Relaxed structures: Co4Fe

Superlattices of Co4Fe and Co4Ag were built with (11-20) interfaces. Each has n planes of Fe and then n of Ag, and n was varied. Indices refer to the conventional cell of the ordered crystal (R-3m). On the cubic axes of the simpler crystal in which Co and Fe aren't told apart, (11-20) is of the type {110}. Each stands free: its atoms and lattice relaxed, so the two kinds of layer share one in-plane lattice. The two pure crystals are given unstrained, in the same structure.

Co8FeAg (P2/m), 1 + 1 superlattice, spin-polarized, relaxed in r2SCAN:
{"group": "P2/m", "cell": {"a": 4.443, "b": 2.531, "c": 10.435, "beta": 98.78}, "sites": [["Ag", "1g", 0.5, 0, 0.5], ["Co", "2m", 0.095, 0, 0.2906], ["Co", "2m", 0.3004, 0, 0.9032], ["Co", "2n", 0.1967, 0.5, 0.0982], ["Co", "2n", 0.3956, 0.5, 0.7127], ["Fe", "1f", 0, 0.5, 0.5]]}

Co8FeAg (P2/c), 2 + 2 superlattice, spin-polarized, relaxed in r2SCAN:
{"group": "P2/c", "cell": {"a": 10.416, "b": 5.11, "c": 4.396, "beta": 97.9}, "sites": [["Ag", "2f", 0.5, 0.3705, 0.75], ["Co", "4g", 0.0974, 0.3733, 0.9489], ["Co", "4g", 0.0978, 0.1247, 0.4508], ["Co", "4g", 0.2867, 0.3706, 0.3417], ["Co", "4g", 0.291, 0.1208, 0.8496], ["Fe", "2f", 0.5, 0.1207, 0.25]]}
